Relaxed structures: Ca3AuIn3Ge2

One point defect at a time was put into Ca3AuIn3Ge2: Ge vacancy; Au-on-Ge antisite; Au-on-In antisite. The perfect cell has 27 atoms. Its lattice was held, and the atoms relaxed.

Ca3AuIn3Ge2 (P31m), relaxed in r2SCAN:
{"group": "P31m", "cell": {"a": 7.373, "c": 4.495}, "sites": [["Au", "1a", 0, 0, 0.0001], ["Ca", "3c", 0, 0.5822, 0.9999], ["Ge", "2b", "1/3", "2/3", 0.5001], ["In", "3c", 0, 0.2488, 0.5]]}

Ca3AuIn3Ge2 (P31m), relaxed in PBEsol:
{"group": "P31m", "cell": {"a": 7.315, "c": 4.455}, "sites": [["Au", "1a", 0, 0, 0.9998], ["Ca", "3c", 0, 0.4184, 0.0001], ["Ge", "2b", "1/3", "2/3", 0.5], ["In", "3c", 0, 0.7513, 0.5]]}

A neutral Ge vacancy in Ca3AuIn3Ge2 (P31m), 27-atom cell, relaxed in r2SCAN:
{"group": "R3", "cell": {"a": 12.77, "c": 13.484}, "sites": [["Au", "9b", 0.0024, 0.6686, 0.667], ["Ca", "9b", 0.1904, 0.4677, 0.6691], ["Ca", "9b", 0.191, 0.4691, 0.9971], ["Ca", "9b", 0.1937, 0.0558, 0.6664], ["Ge", "3a", 0, 0, 0.4929], ["Ge", "3a", 0, 0, 0.8403], ["Ge", "9b", 0.0017, 0.3291, 0.4997], ["In", "9b", 0.0765, 0.8286, 0.4991], ["In", "9b", 0.0769, 0.8344, 0.1669], ["In", "9b", 0.084, 0.5817, 0.5013]]}

A neutral Ge vacancy in Ca3AuIn3Ge2 (P31m), 27-atom cell, relaxed in PBEsol:
{"group": "R3", "cell": {"a": 12.671, "c": 13.366}, "sites": [["Au", "9b", 0.0021, 0.6679, 0.0003], ["Ca", "9b", 0.1905, 0.4682, 0.0019], ["Ca", "9b", 0.1909, 0.4695, 0.3309], ["Ca", "9b", 0.1937, 0.0556, 0.9999], ["Ge", "3a", 0, 0, 0.173], ["Ge", "3a", 0, 0, 0.8269], ["Ge", "9b", 0.001, 0.329, 0.8332], ["In", "9b", 0.0764, 0.8356, 0.5003], ["In", "9b", 0.0768, 0.8286, 0.8326], ["In", "9b", 0.0836, 0.5817, 0.8343]]}

A neutral Au-on-Ge antisite in Ca3AuIn3Ge2 (P31m), 27-atom cell, relaxed in r2SCAN:
{"group": "R3", "cell": {"a": 12.77, "c": 13.484}, "sites": [["Au", "3a", 0, 0, 0.166], ["Au", "9b", 0.001, 0.6671, 0.6668], ["Ca", "9b", 0.1913, 0.4697, 0.9976], ["Ca", "9b", 0.1916, 0.4688, 0.6692], ["Ca", "9b", 0.1938, 0.0552, 0.6664], ["Ge", "3a", 0, 0, 0.4958], ["Ge", "3a", 0, 0, 0.8382], ["Ge", "9b", 0.0026, 0.3388, 0.1663], ["In", "9b", 0.0785, 0.8296, 0.4995], ["In", "9b", 0.0817, 0.8329, 0.1669], ["In", "9b", 0.084, 0.8352, 0.834]]}

A neutral Au-on-Ge antisite in Ca3AuIn3Ge2 (P31m), 27-atom cell, relaxed in PBEsol:
{"group": "R3", "cell": {"a": 12.671, "c": 13.366}, "sites": [["Au", "3a", 0, 0, 0.4995], ["Au", "9b", 0.0008, 0.667, 0.0001], ["Ca", "9b", 0.1914, 0.4703, 0.331], ["Ca", "9b", 0.1917, 0.4694, 0.0023], ["Ca", "9b", 0.1935, 0.0548, 0.9999], ["Ge", "3a", 0, 0, 0.1711], ["Ge", "3a", 0, 0, 0.8294], ["Ge", "9b", 0.0025, 0.3308, 0.833], ["In", "9b", 0.0789, 0.8299, 0.833], ["In", "9b", 0.0817, 0.8331, 0.5001], ["In", "9b", 0.084, 0.8349, 0.1673]]}

A neutral Au-on-In antisite in Ca3AuIn3Ge2 (P31m), 27-atom cell, relaxed in r2SCAN:
27
Lattice="7.373 0 4.4946 -3.6865 6.3852 4.4946 -3.6865 -6.3852 4.4946" pbc="T T T"
Au 0.082 0 0.062
In -1.811 0 2.231
Ca 3.135 0 4.449
Ca -1.547 -2.686 4.492
Au 0.004 0 4.488
Ca -1.547 2.686 4.492
Ge 0.045 -4.263 6.743
Ge -3.719 -2.116 6.743
Ge 3.686 -2.134 6.737
In 0.936 -1.601 6.712
In 0.936 1.601 6.712
Ge -3.719 2.116 6.743
Ge 3.686 2.134 6.737
Ge 0.045 4.263 6.743
In -2.734 -4.76 6.774
In -1.845 0 6.751
In -2.734 4.76 6.774
Au 0.069 0 8.936
Ca 2.133 -3.744 8.973
Ca -1.537 -2.609 9.009
Ca -4.237 0 9.033
Ca 3.094 0 8.986
Ca -1.537 2.609 9.009
Ca 2.133 3.744 8.973
In 0.803 -1.544 11.24
Au -1.996 0 11.237
In 0.803 1.544 11.24

A neutral Au-on-In antisite in Ca3AuIn3Ge2 (P31m), 27-atom cell, relaxed in PBEsol:
27
Lattice="7.3154 0 4.4553 -3.6577 6.3353 4.4553 -3.6577 -6.3353 4.4553" pbc="T T T"
Au 0.066 0 0.056
In -1.798 0 2.22
Ca 3.115 0 4.416
Ca -1.535 -2.668 4.454
Au 0.006 0 4.451
Ca -1.535 2.668 4.454
In -2.709 -4.73 6.71
Ge 0.057 -4.247 6.683
Ge -3.694 -2.101 6.683
Ge 3.657 -2.113 6.679
In 0.923 -1.592 6.659
In -1.831 0 6.684
In 0.923 1.592 6.659
Ge -3.694 2.101 6.683
Ge 3.657 2.113 6.679
Ge 0.057 4.247 6.683
In -2.709 4.73 6.71
Ca 2.115 -3.711 8.898
Ca -1.527 -2.599 8.923
Ca -4.201 0 8.948
Au 0.049 0 8.862
Ca 3.064 0 8.907
Ca -1.527 2.599 8.923
Ca 2.115 3.711 8.898
In 0.793 -1.537 11.141
Au -1.946 0 11.144
In 0.793 1.537 11.141
